Relaxed structures: Ba4Ge2O

The amount of As in Ba4Ge2O was varied, by putting it in place of one Ge atom (site 2 of 2) in cells of 28 and 14 atoms. In each cell the atoms and the lattice relaxed.

As substituting for Ge (site 2 of 2) in Ba4Ge2O (P21/m), 12.5% As, relaxed in r2SCAN:
28
Lattice="5.8618 0 8.2589 -7.9056 7.4666 -0.0068 -7.9056 -7.4666 -0.0068" pbc="T T T"
Ba -5.869 -3.728 0.527
Ba -13.773 0.02 0.496
Ba -5.869 -0.005 0.527
Ba -5.868 3.713 0.503
Ge -8.436 -5.582 1.91
Ge -8.436 1.848 1.91
Ge -3.227 1.825 2.095
Ge -11.133 1.909 2.088
O -5.924 5.6 2.091
O -5.951 -1.867 2.181
Ba -0.309 -1.867 3.147
Ba -8.225 -1.867 3.175
Ba -4.168 -1.867 3.828
Ba -4.192 5.6 3.807
Ba -5.775 -5.591 4.43
Ba -5.775 1.857 4.43
Ba -1.752 1.778 5.073
Ba -9.657 1.955 5.066
O -4.03 -5.562 6.125
As -6.706 -1.867 6.142
Ge 1.177 -1.867 6.129
O -4.03 1.829 6.125
Ge -1.513 -1.867 6.329
Ge -1.487 5.6 6.337
Ba 3.845 0.001 7.728
Ba -4.061 3.732 7.721
Ba -4.074 -3.717 7.758
Ba -4.074 -0.016 7.758

As substituting for Ge (site 2 of 2) in Ba4Ge2O (P21/m), 12.5% As, relaxed in PBEsol:
28
Lattice="5.787 0 8.1321 -7.7914 7.3214 -0.0161 -7.7914 -7.3214 -0.0161" pbc="T T T"
Ba -5.775 -3.677 0.509
Ba -13.569 0.037 0.464
Ba -5.775 0.017 0.509
Ba -5.778 3.623 0.48
Ge -8.312 -5.471 1.861
Ge -8.312 1.81 1.861
O -5.864 -1.83 2.134
Ge -3.169 1.794 2.068
Ge -10.96 1.866 2.052
O -5.847 5.491 2.051
Ba -8.124 -1.83 3.089
Ba -0.329 -1.83 3.07
Ba -4.119 5.491 3.739
Ba -4.095 -1.83 3.763
Ba -5.697 -5.48 4.359
Ba -5.697 1.819 4.359
Ba -1.692 1.757 5.018
Ba -9.483 1.903 5.002
O -3.953 -5.461 6.021
As -6.612 -1.83 6.017
Ge 1.159 -1.83 6.02
O -3.953 1.8 6.021
Ge -1.483 -1.83 6.235
Ge -1.467 5.491 6.241
Ba -4.015 -3.626 7.625
Ba -4.015 -0.035 7.625
Ba 3.792 -0.022 7.612
Ba -4 3.683 7.596

As substituting for Ge (site 2 of 2) in Ba4Ge2O (P21/m), 12.5% As, relaxed in HSE06:
28
Lattice="5.89 0 8.2668 -7.9346 7.5389 -0.0132 -7.9346 -7.5389 -0.0132" pbc="T T T"
Ba -5.898 -3.749 0.529
Ba -13.832 0.005 0.494
Ba -5.898 -0.021 0.529
Ba -5.898 3.764 0.507
Ge -8.472 -5.632 1.896
Ge -8.472 1.863 1.896
Ge -11.197 1.914 2.056
Ge -3.262 1.855 2.069
O -5.93 5.654 2.088
O -5.96 -1.885 2.177
Ba -8.209 -1.885 3.199
Ba -0.262 -1.885 3.176
Ba -4.189 -1.885 3.809
Ba -4.196 5.654 3.777
Ba -5.795 -5.674 4.45
Ba -5.795 1.904 4.45
Ba -1.798 1.793 5.043
Ba -9.732 1.976 5.03
O -4.049 -5.619 6.123
O -4.049 1.849 6.123
As -6.717 -1.885 6.168
Ge 1.216 -1.885 6.154
Ge -1.505 -1.885 6.335
Ge -1.473 5.654 6.348
Ba -4.076 -3.771 7.746
Ba -4.076 0.002 7.746
Ba 3.875 0.021 7.731
Ba -4.059 3.749 7.718

As substituting for Ge (site 2 of 2) in Ba4Ge2O (P21/m), 25% As, relaxed in r2SCAN:
14
Lattice="0 -7.4916 0 -7.9181 0 -0.016 2.0417 0 -8.2133" pbc="T T T"
Ba -3.826 -7.488 -7.717
Ba -3.826 -3.75 -7.717
Ge 1.523 -5.619 -6.303
Ge -1.208 -5.619 -6.131
O -3.903 -1.873 -6.095
Ba -6.171 -1.873 -5.072
Ba -2.104 -1.873 -4.446
Ba -3.77 -5.619 -3.784
Ba 0.253 -5.619 -3.173
O -2.011 -5.619 -2.105
As -4.651 -1.873 -2.139
Ge -7.385 -1.873 -1.93
Ba -2.028 -3.737 -0.496
Ba -2.028 -0.009 -0.496

As substituting for Ge (site 2 of 2) in Ba4Ge2O (P21/m), 25% As, relaxed in PBEsol:
14
Lattice="0 -7.3422 0 -7.7979 0 -0.0281 1.9979 0 -8.0769" pbc="T T T"
Ba -3.774 -7.318 -7.604
Ba -3.774 -3.695 -7.604
Ge 1.494 -5.507 -6.209
Ge -1.184 -5.507 -6.019
O -3.856 -1.836 -6.005
Ba -6.112 -1.836 -5.026
Ba -2.081 -1.836 -4.368
Ba -3.725 -5.507 -3.725
Ba 0.279 -5.507 -3.093
O -1.97 -5.507 -2.073
As -4.604 -1.836 -2.126
Ge -7.279 -1.836 -1.901
Ba -2.007 -3.641 -0.491
Ba -2.007 -0.03 -0.491

As substituting for Ge (site 2 of 2) in Ba4Ge2O (P21/m), 25% As, relaxed in HSE06:
14
Lattice="0 -7.57 0 -7.9436 0 -0.0176 2.0466 0 -8.219" pbc="T T T"
Ba -3.85 -3.772 -7.715
Ba -3.85 -0.013 -7.715
Ge 1.517 -5.677 -6.317
Ge -1.234 -5.677 -6.16
O -3.905 -1.892 -6.096
Ba -6.15 -1.892 -5.049
Ba -2.114 -1.892 -4.468
Ba -3.781 -5.677 -3.772
Ba 0.215 -5.677 -3.203
O -2.026 -5.677 -2.112
As -4.657 -1.892 -2.112
Ge -7.392 -1.892 -1.925
Ba -2.027 -7.558 -0.506
Ba -2.027 -3.797 -0.506
